Relaxed structures: Ga2AlP3

One point defect at a time was put into Ga2AlP3: P vacancy (next to 3 Al and 1 Ga); Ga vacancy (site 2 of 2); F interstitial. The perfect cell has 24 atoms. Its lattice was held, and the atoms relaxed.

A neutral Ga vacancy (site 2 of 2) in Ga2AlP3 (P3m1), 24-atom cell, spin-polarized, relaxed in PBE (VASP):
{"group": "P3m1", "cell": {"a": 7.788, "c": 9.535}, "sites": [["Al", "1c", "2/3", "1/3", 0.3346], ["Al", "3d", 0.1683, 0.3367, 0.337], ["Ga", "1a", 0, 0, 0.0021], ["Ga", "3d", 0.0004, 0.5002, 0.9955], ["Ga", "3d", 0.3346, 0.1673, 0.6673], ["P", "1a", 0, 0, 0.7507], ["P", "1b", "1/3", "2/3", 0.4199], ["P", "1c", "2/3", "1/3", 0.0834], ["P", "3d", 0.0065, 0.5033, 0.7471], ["P", "3d", 0.1675, 0.3351, 0.0845], ["P", "3d", 0.3328, 0.1664, 0.4162]]}

A neutral F interstitial in Ga2AlP3 (P3m1), 24-atom cell, spin-polarized, relaxed in PBE (VASP):
{"group": "P3m1", "cell": {"a": 7.788, "c": 9.535}, "sites": [["Al", "1c", "2/3", "1/3", 0.3435], ["Al", "3d", 0.153, 0.306, 0.3406], ["F", "1a", 0, 0, 0.2836], ["Ga", "1a", 0, 0, 0.0052], ["Ga", "1b", "1/3", "2/3", 0.6604], ["Ga", "3d", 0.0031, 0.5015, 0.0087], ["Ga", "3d", 0.3379, 0.169, 0.6798], ["P", "1a", 0, 0, 0.7567], ["P", "1b", "1/3", "2/3", 0.4124], ["P", "1c", "2/3", "1/3", 0.0922], ["P", "3d", 0.0042, 0.5021, 0.7611], ["P", "3d", 0.1673, 0.3346, 0.09], ["P", "3d", 0.3472, 0.1736, 0.435]]}
